YFeCo (P-6m2)

The starting structure is a calculated one from the Alexandria database (agm003159309).

Method
We optimised the atoms and lattice with plane-wave r2SCAN in VASP, keeping the symmetry. We then ran BLYP (VASP) on the result. For comparison we relaxed it with PBEsol (GPAW) and the machine-learned potential PET-OMat-S.

Computing times, on virtual CPUs of a shared Intel Xeon server
Method | k-points | One run
r2SCAN (VASP) | 11×11×9 | not given
r2SCAN (GPAW) | 11×11×9 | 1.9 min on 8 CPUs
PBEsol (GPAW) | 11×11×9 | 1.7 min on 2 CPUs
BLYP (VASP) | 11×11×9 | not given
r2SCAN+SOC (VASP) | 11×11×9 | not given
TM (VASP) | 11×11×9 | not given
PET-OMat-S | n/a | under 1 s on 1 CPU
PBEsol+DMFT (w2dynamics) | 10×10×8 | not given
One run is the wall time to compute the 3-atom cell from scratch, at fixed geometry with those k-points, plus any analysis of its bands, orbitals and charges, which differs between methods. DMFT's k-points and times are for primitive cells, which can have fewer atoms, and one run covers its bands and all the iterations of its loop.

r2SCAN tends to overstate a metal's moments. The Fermi velocity is from interpolated bands, which at times puts it 10 to 20% too low. The density of states is a broadened average over interpolated bands, and can be 20% or more from the value at the Fermi level itself. Bulk YFeCo was computed with parallel spins. At its relaxed geometry under PBEsol, the lower of two antiparallel starts ends within 15 meV per magnetic atom, so the true order is left open. That test may not hold for r2SCAN, which finds much larger moments.

Properties
Property | Method and value
Formation energy (eV/atom) | r2SCAN gives 0.016, PBEsol gives −0.090, PET-OMat-S gives −0.103
Spin moment per atom (μB) | r2SCAN gives 0.79, PBEsol gives 0.76, BLYP gives 0.75
Volume per atom (Å³) | r2SCAN gives 17.61, PBEsol gives 16.90, PET-OMat-S gives 17.52
Bulk modulus (GPa) | PET-OMat-S gives 108
Density of states at E_F (states/eV per atom) | r2SCAN gives 0.51, PBEsol gives 0.59, BLYP gives 0.66
Mean Fermi velocity (10⁵ m/s) | r2SCAN gives 3.3, PBEsol gives 2.9, BLYP gives 2.8

It has no band gap in r2SCAN, and the states at the Fermi level are mainly Fe d and Co d. Dynamical mean-field theory (PBEsol+DMFT in w2dynamics; U = 7.3 eV and J = 0.88 eV on Co d; U = 6.6 eV and J = 0.82 eV on Fe d) describes the paramagnet at 600 K. Such results depend on U and J. The paramagnet is a metal whose quasiparticles are damped, so its mass enhancement is rough. It has a mass enhancement of 2.4 and unscreened d moments of up to 1.3 μB.

Stability
At 0 K, PET-OMat-S finds no imaginary vibration in a supercell of 24 atoms.

Structure
The crystal is hexagonal (P-6m2). Its primitive cell in POSCAR format:
YFeCo
1.0
3.8205 0 0
-1.9102 3.3086 0
0 0 4.1794
Fe Co Y
1 1 1
Direct
0.3333 0.6667 0.5
0.6667 0.3333 0.5
0 0 0